Relaxed structures: ZrP2O6F2

One point defect at a time was put into a sheet of ZrP2O6F2: O vacancy; P vacancy; F vacancy. The perfect cell has 33 atoms. Its lattice was held, and the atoms relaxed.

A sheet of ZrP2O6F2, relaxed in r2SCAN+D3(BJ)-ATM:
33
Lattice="-8.1663 4.7148 0 0 -9.4296 0 0 0 19.343" pbc="T T F"
F -5.444 -3.143 6.527
F 0 -3.143 6.527
F -2.722 1.572 6.527
P -5.444 -3.143 8.067
P 0 -3.143 8.067
P -2.722 1.572 8.067
O -2.722 -6.406 8.482
O -6.701 -3.869 8.482
O -4.187 -3.869 8.482
O -1.257 -3.869 8.482
O -5.444 -1.692 8.482
O 0 -1.692 8.482
O -6.909 0.846 8.482
O -3.979 0.846 8.482
O -1.465 0.846 8.482
Zr -2.722 -4.715 9.672
Zr -5.444 0 9.672
Zr 0 0 9.672
O 0 -7.738 10.861
O -4.187 -5.561 10.861
O -1.257 -5.561 10.861
O -2.722 -3.023 10.861
O -6.909 -0.846 10.861
O -3.979 -0.846 10.861
O -1.465 -0.846 10.861
O -5.444 1.692 10.861
O -6.701 3.869 10.861
P 0 -6.286 11.277
P -2.722 -1.572 11.277
P -5.444 3.143 11.277
F 0 -6.286 12.816
F -2.722 -1.572 12.816
F -5.444 3.143 12.816

A neutral O vacancy in a sheet of ZrP2O6F2, 33-atom cell, relaxed in HSE06:
32
Lattice="-8.1714 4.7178 0 0 -9.4355 0 0 0 19.343" pbc="T T F"
F -2.756 -7.775 6.585
F -5.54 -3.161 6.585
F -8.133 1.55 6.575
P -2.643 -7.854 8.115
P -5.415 -3.22 8.115
P -8.131 1.55 8.111
O -1.344 -8.562 8.401
O -4.153 -3.991 8.401
O -1.202 -3.902 8.536
O -6.857 0.814 8.5
O -8.117 2.992 8.536
O -2.675 -6.44 8.622
O -6.655 -3.899 8.622
O -5.321 -1.769 8.56
O -3.853 0.774 8.56
Zr -5.394 -0.031 9.633
Zr -2.714 -4.673 9.739
Zr -0.034 -0.031 9.739
O -2.915 -2.898 10.697
O -1.672 -0.745 10.697
O -6.814 -0.905 10.848
O -5.347 1.636 10.848
O -0.024 -7.727 10.879
O -4.216 -5.551 10.879
O -1.167 -5.475 10.906
O -6.737 3.748 10.906
P -3.073 -1.371 10.959
P -8.115 -1.558 11.288
P -5.432 3.089 11.288
F -3.168 -1.316 12.527
F -8.069 -1.553 12.823
F -5.413 3.047 12.823

A neutral O vacancy in a sheet of ZrP2O6F2, 33-atom cell, relaxed in PBEsol:
32
Lattice="-8.1854 4.7259 0 0 -9.4517 0 0 0 19.343" pbc="T T F"
F -2.761 -7.776 6.575
F -5.56 -3.173 6.575
F -8.155 1.558 6.561
P -2.636 -7.869 8.117
P -5.417 -3.234 8.117
P -8.146 1.552 8.11
O -1.325 -8.581 8.386
O -4.145 -4.014 8.386
O -1.208 -3.915 8.54
O -6.859 0.809 8.488
O -8.127 3.004 8.54
O -2.671 -6.45 8.64
O -6.663 -3.914 8.64
O -5.314 -1.772 8.56
O -3.851 0.762 8.56
Zr -5.4 -0.033 9.627
Zr -2.719 -4.679 9.745
Zr -0.036 -0.031 9.745
O -2.932 -2.901 10.69
O -1.682 -0.736 10.69
O -6.819 -0.905 10.841
O -5.354 1.632 10.841
O -0.034 -7.745 10.883
O -4.224 -5.55 10.883
O -1.174 -5.471 10.918
P -3.101 -1.36 10.944
O -6.763 3.753 10.918
P -8.129 -1.557 11.291
P -5.444 3.093 11.291
F -3.202 -1.302 12.527
F -8.071 -1.553 12.838
F -5.419 3.04 12.838

A neutral O vacancy in a sheet of ZrP2O6F2, 33-atom cell, relaxed in r2SCAN:
32
Lattice="-8.1925 4.7299 0 0 -9.4598 0 0 0 19.343" pbc="T T F"
F -2.766 -7.781 6.583
F -5.567 -3.174 6.583
F -8.149 1.552 6.573
P -2.643 -7.877 8.115
P -5.423 -3.232 8.115
P -8.149 1.552 8.113
O -1.34 -8.588 8.384
O -4.155 -4.005 8.384
O -1.204 -3.913 8.535
O -6.873 0.815 8.502
O -8.137 2.999 8.535
O -2.672 -6.465 8.637
O -6.661 -3.913 8.637
O -5.325 -1.777 8.556
O -3.854 0.771 8.556
Zr -5.4 -0.036 9.637
Zr -2.721 -4.684 9.739
Zr -0.035 -0.031 9.739
O -2.933 -2.899 10.696
O -1.687 -0.741 10.696
O -6.831 -0.913 10.848
O -5.355 1.643 10.848
O -0.039 -7.743 10.876
O -4.237 -5.555 10.876
O -1.167 -5.478 10.915
O -6.763 3.75 10.915
P -3.092 -1.368 10.954
P -8.139 -1.56 11.288
P -5.449 3.098 11.288
F -3.191 -1.311 12.528
F -8.088 -1.562 12.827
F -5.422 3.056 12.827

A neutral O vacancy in a sheet of ZrP2O6F2, 33-atom cell, relaxed in r2SCAN+D3(BJ)-ATM:
32
Lattice="-8.1663 4.7148 0 0 -9.4296 0 0 0 19.343" pbc="T T F"
F -2.744 -7.731 6.58
F -5.565 -3.188 6.58
F -8.137 1.555 6.568
P -2.624 -7.851 8.111
P -5.402 -3.232 8.111
P -8.125 1.548 8.107
O -1.321 -8.563 8.373
O -4.133 -4.004 8.373
O -1.201 -3.902 8.537
O -5.298 -1.774 8.538
O -6.847 0.81 8.485
O -3.835 0.76 8.538
O -8.11 2.992 8.537
O -2.656 -6.448 8.655
O -6.632 -3.905 8.655
Zr -5.378 -0.038 9.624
Zr -2.713 -4.668 9.747
Zr -0.036 -0.032 9.747
O -2.939 -2.883 10.698
O -1.694 -0.728 10.698
O -6.802 -0.915 10.84
O -5.331 1.634 10.84
O -0.049 -7.717 10.886
O -4.229 -5.529 10.886
O -1.161 -5.446 10.931
O -6.753 3.728 10.931
P -3.099 -1.354 10.953
P -8.109 -1.55 11.294
P -5.434 3.083 11.294
F -3.206 -1.292 12.526
F -8.044 -1.548 12.832
F -5.403 3.026 12.832

A neutral P vacancy in a sheet of ZrP2O6F2, 33-atom cell, spin-polarized, relaxed in HSE06:
32
Lattice="-8.1714 4.7178 0 0 -9.4355 0 0 0 19.343" pbc="T T F"
F -2.674 -7.484 6.547
F -5.35 -3.198 6.696
F -8.17 1.654 6.664
P -2.761 -7.739 8.059
P -5.441 -3.166 8.228
P -0.063 -3.196 8.195
O -4.086 1.002 8.277
O -1.548 0.836 8.383
O -1.255 -4.054 8.498
O -6.768 -3.851 8.54
O -5.414 -1.707 8.616
O -6.918 0.889 8.595
O -2.696 -6.403 8.741
O -0.208 -1.766 8.702
O -4.249 -3.911 8.753
Zr -0.113 0.058 9.629
Zr -5.353 0.083 9.655
Zr -2.7 -4.693 9.925
O -2.087 -2.866 10.596
O -3.472 -0.342 10.568
O -0.008 -7.733 10.83
O -6.844 3.869 10.839
O -6.793 -0.896 10.865
O -2.248 -0.158 10.916
O -5.495 1.731 10.861
O -4.308 -5.515 11.018
O -1.158 -5.534 11.044
P -8.06 -1.58 11.321
P -5.579 3.175 11.313
F -2.98 -3.255 11.669
F -7.949 -1.686 12.85
F -5.705 3.119 12.844

A neutral P vacancy in a sheet of ZrP2O6F2, 33-atom cell, spin-polarized, relaxed in PBEsol:
32
Lattice="-8.1854 4.7259 0 0 -9.4517 0 0 0 19.343" pbc="T T F"
F -2.658 -7.475 6.544
F -5.392 -3.198 6.693
F -8.16 1.662 6.661
P -2.773 -7.761 8.061
P -5.467 -3.185 8.24
P -0.061 -3.214 8.201
O -4.122 1.005 8.24
O -1.566 0.808 8.39
O -1.263 -4.088 8.476
O -6.812 -3.85 8.558
O -5.396 -1.719 8.645
O -6.924 0.871 8.61
O -4.274 -3.965 8.743
O -0.212 -1.778 8.724
O -2.704 -6.428 8.774
Zr -0.137 0.047 9.657
Zr -5.348 0.082 9.656
Zr -2.709 -4.699 9.919
O -2.088 -2.843 10.495
O -3.445 -0.308 10.547
O -0.034 -7.742 10.839
O -6.791 -0.896 10.873
O -2.201 -0.217 10.897
O -5.471 1.737 10.854
O -6.856 3.877 10.851
O -4.301 -5.497 11.057
O -1.161 -5.508 11.054
P -8.076 -1.569 11.328
P -5.578 3.186 11.325
F -3.007 -3.192 11.589
F -7.966 -1.679 12.87
F -5.718 3.104 12.867

A neutral P vacancy in a sheet of ZrP2O6F2, 33-atom cell, spin-polarized, relaxed in r2SCAN:
32
Lattice="-8.1925 4.7299 0 0 -9.4598 0 0 0 19.343" pbc="T T F"
F -2.671 -7.481 6.562
F -5.395 -3.196 6.699
F -8.168 1.672 6.667
P -2.77 -7.774 8.07
P -5.469 -3.189 8.236
P -0.06 -3.218 8.197
O -4.107 0.996 8.259
O -1.566 0.806 8.381
O -1.251 -4.096 8.467
O -6.802 -3.863 8.552
O -5.412 -1.731 8.646
O -6.934 0.877 8.601
O -4.276 -3.959 8.732
O -0.217 -1.795 8.728
O -2.7 -6.452 8.785
Zr -0.132 0.045 9.655
Zr -5.36 0.079 9.659
Zr -2.708 -4.7 9.914
O -2.087 -2.835 10.498
O -3.449 -0.335 10.566
O -0.033 -7.733 10.824
O -6.809 -0.894 10.879
O -2.209 -0.171 10.922
O -5.482 1.747 10.851
O -6.853 3.88 10.854
O -4.311 -5.508 11.045
O -1.156 -5.509 11.057
P -8.089 -1.569 11.325
P -5.58 3.189 11.321
F -3.033 -3.185 11.574
F -7.982 -1.69 12.857
F -5.713 3.109 12.854

A neutral P vacancy in a sheet of ZrP2O6F2, 33-atom cell, spin-polarized, relaxed in r2SCAN+D3(BJ)-ATM:
32
Lattice="-8.1663 4.7148 0 0 -9.4296 0 0 0 19.343" pbc="T T F"
F -2.657 -7.424 6.574
F -5.386 -3.187 6.695
F -8.138 1.655 6.661
P -2.765 -7.749 8.075
P -5.455 -3.187 8.233
P -0.064 -3.218 8.191
O -4.101 0.987 8.243
O -1.564 0.794 8.373
O -1.253 -4.101 8.455
O -6.783 -3.866 8.552
O -5.401 -1.732 8.647
O -6.914 0.866 8.604
O -4.258 -3.953 8.721
O -0.227 -1.797 8.721
O -2.698 -6.444 8.82
Zr -0.141 0.035 9.658
Zr -5.34 0.075 9.657
Zr -2.699 -4.678 9.92
O -2.066 -2.807 10.482
O -3.424 -0.337 10.551
O -0.035 -7.705 10.817
O -5.446 1.746 10.845
O -6.777 -0.889 10.891
O -2.195 -0.149 10.926
O -6.843 3.859 10.861
O -4.304 -5.465 11.061
O -1.148 -5.477 11.068
P -8.059 -1.562 11.33
P -5.563 3.182 11.326
F -3.017 -3.143 11.56
F -7.953 -1.696 12.861
F -5.699 3.089 12.858

A neutral F vacancy in a sheet of ZrP2O6F2, 33-atom cell, spin-polarized, relaxed in HSE06:
32
Lattice="-8.1714 4.7178 0 0 -9.4355 0 0 0 19.343" pbc="T T F"
F -5.439 -3.14 6.536
F -0.009 -3.14 6.536
F -2.724 1.562 6.536
P -5.446 -3.144 8.072
P -0.001 -3.144 8.072
P -2.724 1.571 8.072
O -1.468 -8.586 8.491
O -2.724 -6.412 8.479
O -6.704 -3.871 8.479
O -4.193 -3.871 8.491
O -1.255 -3.871 8.491
O -5.449 -1.696 8.491
O -6.915 0.847 8.479
O -3.98 0.849 8.491
O -8.17 3.022 8.491
Zr -8.168 -4.716 9.669
Zr -2.724 -4.721 9.669
Zr -5.451 0.002 9.669
O -6.698 -5.557 10.854
O -4.187 -5.574 10.854
O -1.261 -5.574 10.854
O -8.162 -3.023 10.854
O -2.724 -3.03 10.852
O -6.921 -0.839 10.854
O -3.986 -0.844 10.852
O -1.461 -0.844 10.852
O -5.457 1.695 10.854
P 0 -6.29 11.267
P -2.724 -1.573 11.301
P -5.448 3.145 11.267
F 0 -6.29 12.805
F -5.448 3.145 12.805

A neutral F vacancy in a sheet of ZrP2O6F2, 33-atom cell, spin-polarized, relaxed in PBEsol:
32
Lattice="-8.1854 4.7259 0 0 -9.4517 0 0 0 19.343" pbc="T T F"
F -5.445 -3.144 6.52
F -0.012 -3.144 6.52
F -2.728 1.562 6.52
P -5.455 -3.15 8.069
P -0.002 -3.15 8.069
P -2.728 1.573 8.069
O -1.463 -8.604 8.491
O -2.728 -6.415 8.474
O -6.723 -3.882 8.474
O -4.194 -3.883 8.491
O -1.263 -3.883 8.491
O -5.459 -1.691 8.491
O -6.919 0.844 8.474
O -3.994 0.847 8.491
O -8.183 3.035 8.491
Zr -8.18 -4.723 9.669
Zr -2.728 -4.732 9.669
Zr -5.462 0.003 9.669
O -6.715 -5.56 10.857
O -4.186 -5.582 10.857
O -1.271 -5.582 10.857
O -8.173 -3.036 10.857
O -2.728 -3.043 10.851
O -6.927 -0.834 10.857
O -4 -0.841 10.851
O -1.457 -0.841 10.851
O -5.469 1.69 10.857
P 0 -6.301 11.272
P -2.728 -1.575 11.31
P -5.457 3.151 11.272
F 0 -6.301 12.822
F -5.457 3.151 12.822

A neutral F vacancy in a sheet of ZrP2O6F2, 33-atom cell, spin-polarized, relaxed in r2SCAN:
32
Lattice="-8.1925 4.7299 0 0 -9.4598 0 0 0 19.343" pbc="T T F"
F -5.451 -3.147 6.531
F -0.011 -3.147 6.531
F -2.731 1.564 6.531
P -5.46 -3.153 8.071
P -0.001 -3.153 8.071
P -2.731 1.575 8.071
O -1.472 -8.608 8.49
O -2.731 -6.429 8.475
O -6.721 -3.881 8.475
O -4.205 -3.881 8.49
O -1.257 -3.881 8.49
O -5.464 -1.701 8.49
O -6.933 0.849 8.475
O -3.99 0.852 8.49
O -8.19 3.029 8.49
Zr -8.188 -4.727 9.669
Zr -2.731 -4.735 9.669
Zr -5.466 0.003 9.669
O -6.714 -5.57 10.857
O -4.197 -5.591 10.857
O -1.264 -5.591 10.857
O -8.18 -3.03 10.857
O -2.731 -3.038 10.854
O -6.94 -0.84 10.857
O -3.996 -0.846 10.854
O -1.465 -0.846 10.854
O -5.474 1.7 10.857
P 0 -6.307 11.269
P -2.731 -1.577 11.303
P -5.462 3.153 11.269
F 0 -6.307 12.811
F -5.462 3.153 12.811

A neutral F vacancy in a sheet of ZrP2O6F2, 33-atom cell, spin-polarized, relaxed in r2SCAN+D3(BJ)-ATM:
32
Lattice="-8.1663 4.7148 0 0 -9.4296 0 0 0 19.343" pbc="T T F"
F -5.433 -3.136 6.524
F -0.012 -3.136 6.524
F -2.722 1.558 6.524
P -5.443 -3.143 8.064
P -0.001 -3.143 8.064
P -2.722 1.57 8.064
O -1.465 -8.581 8.485
O -2.722 -6.404 8.468
O -6.703 -3.87 8.468
O -4.189 -3.871 8.485
O -1.255 -3.871 8.485
O -5.447 -1.693 8.485
O -6.907 0.845 8.468
O -3.98 0.848 8.485
O -8.164 3.022 8.485
Zr -8.162 -4.712 9.669
Zr -2.722 -4.72 9.669
Zr -5.448 0.002 9.669
O -4.181 -5.572 10.863
O -1.264 -5.572 10.863
O -6.695 -5.549 10.863
O -8.153 -3.023 10.863
O -2.722 -3.031 10.86
O -6.916 -0.834 10.863
O -3.986 -0.842 10.86
O -1.458 -0.842 10.86
O -5.457 1.692 10.863
P 0 -6.286 11.276
P -2.722 -1.572 11.311
P -5.444 3.143 11.276
F 0 -6.286 12.818
F -5.444 3.143 12.818
